Relaxed structures from a DFT study of interstitial Cr in ZrO2 (P21/c)

They can include metastable forms and reference structures, such as a clean host or a free molecule. Learned potentials proposed many of the starting structures, and made any amorphous part.

A periodic cell (CrO48Zr24, charge -1, net moment 1 μB), relaxed in DD-RSH-CAM:
73
Lattice="6.0144 -5.2253 -5.2696 6.0144 5.2253 -5.2696 3.4302 0 10.5104" pbc="T T T"
O 8.489 0.839 -7.07
Zr 10.218 -0.23 -6.746
Zr 7.336 2.362 -6.375
Zr 7.282 -2.879 -6.319
O 9.073 -1.754 -6.049
O 10.946 1.275 -5.344
O 6.239 -1.269 -5.184
O 11.415 -1.241 -5.125
O 6.157 3.861 -5.1
O 8.135 -3.505 -4.453
O 8.144 1.729 -4.48
Zr 9.867 -2.371 -4.187
Zr 9.887 2.795 -4.187
Zr 6.973 0.203 -3.795
Zr 6.698 -4.998 -3.652
Zr 12.131 0.221 -3.71
O 8.697 -0.865 -3.459
O 10.546 1.344 -2.759
O 5.46 1.368 -2.823
O 5.205 -3.845 -2.645
O 5.976 -1.395 -2.593
O 10.978 -1.35 -2.51
O 5.753 3.882 -2.463
O 7.651 -4.34 -1.856
O 7.708 0.881 -1.861
O 2.661 0.9 -1.84
O 12.864 0.913 -1.849
Zr 4.447 -0.183 -1.681
Zr 9.407 -0.227 -1.541
Zr 14.645 -0.197 -1.508
Zr 6.482 -2.825 -1.096
Zr 6.552 2.408 -1.123
O 3.063 -1.756 -0.826
O 8.234 -1.729 -0.809
O 8.237 3.533 -0.831
O 5.051 1.324 -0.156
O 10.083 1.266 -0.16
Cr 2.551 -0.004 -0.072
O 5.467 -1.295 0.101
O 10.541 -1.269 0.112
O 7.289 -3.529 0.777
O 7.315 1.724 0.764
O 12.348 1.756 0.802
Zr 8.984 -2.394 1.081
Zr 8.995 2.847 1.087
Zr 6.079 0.23 1.487
Zr 11.213 0.218 1.508
O 2.588 -0.853 1.728
O 7.76 -0.908 1.809
O 12.919 -0.883 1.835
O 7.818 4.322 1.853
O 9.673 -3.908 2.489
O 4.496 1.337 2.464
O 9.652 1.348 2.467
O 10.061 -1.361 2.71
O 4.909 -1.337 2.725
O 10.169 3.871 2.739
O 6.827 0.903 3.371
Zr 3.378 -0.176 3.694
Zr 8.533 -0.241 3.697
Zr 5.66 2.396 4.137
Zr 5.646 -2.838 4.158
O 7.323 -1.696 4.45
O 7.328 3.508 4.466
O 9.236 1.23 5.089
O 4.076 1.27 5.1
O 8.983 -3.909 5.211
O 4.524 -1.249 5.376
O 6.388 1.699 6.023
Zr 8.125 -2.403 6.352
Zr 8.066 2.83 6.352
Zr 5.23 0.196 6.782
O 6.962 -0.861 7.053

A periodic cell (CrO48Zr24, charge -2, net moment 2 μB), relaxed in HSE06:
73
Lattice="6.0144 -5.2253 -5.2696 6.0144 5.2253 -5.2696 3.4302 0 10.5104" pbc="T T T"
O 8.483 0.785 -7.068
Zr 10.265 -0.202 -6.789
Zr 7.342 -2.818 -6.365
Zr 7.376 2.379 -6.362
O 9.098 -1.75 -6.084
O 10.966 1.259 -5.397
O 6.25 -1.239 -5.186
O 11.458 -1.216 -5.175
O 6.22 3.957 -5.151
O 8.079 1.785 -4.472
O 7.981 -3.332 -4.339
Zr 9.846 -2.27 -4.165
Zr 6.935 0.265 -3.752
Zr 6.818 -5.011 -3.691
Zr 12.076 0.258 -3.749
O 8.672 -0.745 -3.456
O 5.367 1.364 -2.759
O 10.553 1.377 -2.756
O 5.277 -3.87 -2.729
O 5.881 -1.378 -2.602
O 10.996 -1.308 -2.508
O 5.778 3.874 -2.499
O 7.657 -4.414 -1.809
O 2.511 0.884 -1.789
O 7.67 0.885 -1.814
O 12.856 0.898 -1.836
Zr 4.295 -0.251 -1.56
Zr 9.403 -0.184 -1.552
Zr 14.555 -0.226 -1.547
Zr 6.515 -2.831 -1.148
Zr 6.467 2.382 -1.065
O 3.147 -1.928 -0.985
O 8.308 -1.787 -0.878
O 8.213 3.471 -0.799
O 4.886 1.31 -0.098
O 10.072 1.268 -0.129
O 5.658 -1.362 0.02
O 10.561 -1.268 0.115
O 7.297 -3.527 0.777
Cr 3.371 0.419 0.817
O 7.235 1.736 0.804
O 12.395 1.732 0.807
Zr 3.897 -2.279 0.974
Zr 8.979 -2.396 1.078
Zr 8.94 2.818 1.107
Zr 5.997 0.164 1.525
Zr 11.222 0.21 1.514
O 7.798 -0.939 1.829
O 12.948 -0.869 1.787
O 7.787 4.343 1.829
O 2.505 -0.97 1.86
O 9.643 -3.883 2.503
O 9.639 1.333 2.489
O 4.452 1.383 2.548
O 10.125 -1.359 2.728
O 4.97 -1.336 2.827
O 10.109 3.88 2.753
O 6.816 0.884 3.442
Zr 8.53 -0.221 3.701
Zr 3.379 -0.247 3.773
Zr 5.622 2.388 4.149
Zr 5.622 -2.839 4.16
O 7.353 -1.734 4.447
O 7.343 3.489 4.439
O 9.189 -3.949 5.112
O 9.181 1.272 5.12
O 4.076 1.236 5.154
O 4.506 -1.284 5.412
O 6.37 1.744 6.074
Zr 8.122 -2.374 6.336
Zr 8.105 2.824 6.347
Zr 5.201 0.209 6.806
O 6.915 -0.876 7.027
